Computed properties of HfZr3P3O (Immm)

This crystal was built from Zr4N3O (Cmmm) by replacing N by P, then replacing 25% of the Zr by Hf in an ordered pattern.

Method
Structure relaxed by r2SCAN in the program VASP. Also run on that structure: GAM (VASP). Relaxed separately: PBEsol (VASP) and the machine-learned potential MACE-MPA-0.

Computing times, on virtual CPUs of a shared Intel Xeon server
Method | k-points | One run
r2SCAN (VASP) | 6×6×6 | 3.7 min on 12 CPUs
PBEsol (VASP) | 6×6×6 | 3.2 min on 6 CPUs
GAM (VASP) | 6×6×6 | 4.6 min on 4 CPUs
MACE-MPA-0 | n/a | under 1 s on 1 CPU
One run is the wall time to compute the 16-atom cell from scratch, at fixed geometry with those k-points, plus any analysis of its bands, orbitals and charges, which differs between methods.

A machine-learned potential finds that this structure, once disturbed, distorts and gains at least 6 meV per atom. The formation energy's elemental references include orthorhombic P. GAM is a nonseparable gradient functional of the Minnesota family, made for molecules, including those with transition metals. The density of states is a broadened average over interpolated bands, and can be 20% or more from the value at the Fermi level itself. The k-mesh alone can make changes of about 3% in the density of states, so its trend here is hardly resolved.

Properties
Formation energy (eV/atom): r2SCAN gives −1.609, PBEsol gives −1.553, MACE-MPA-0 gives −1.547
Volume per atom (Å³): r2SCAN gives 16.75, PBEsol gives 16.31, MACE-MPA-0 gives 16.80
Bulk modulus (GPa): MACE-MPA-0 gives 113
Density of states within 0.4 eV of E_F (states/eV per atom): r2SCAN gives 0.50, PBEsol gives 0.50, GAM gives 0.54

It has no band gap in r2SCAN, and the states at the Fermi level are mainly Zr d.

Stability
At 0 K, MACE-MPA-0 finds it unstable, with imaginary vibration at the zone centre (down to 65i cm⁻¹).

Structure
The crystal is orthorhombic, Immm (No. 71), with a = 7.226 Å, b = 7.245 Å, c = 10.241 Å. Its sites are P 2d (0, 1/2, 0), 2a (0, 0, 0), 8k (1/4, 1/4, 1/4); O 2c (0, 0, 1/2), 2b (1/2, 0, 0); Zr 8n (0.268, 0.248, 0), 4i (0, 0, 0.2658); Hf 4j (1/2, 0, 0.2437).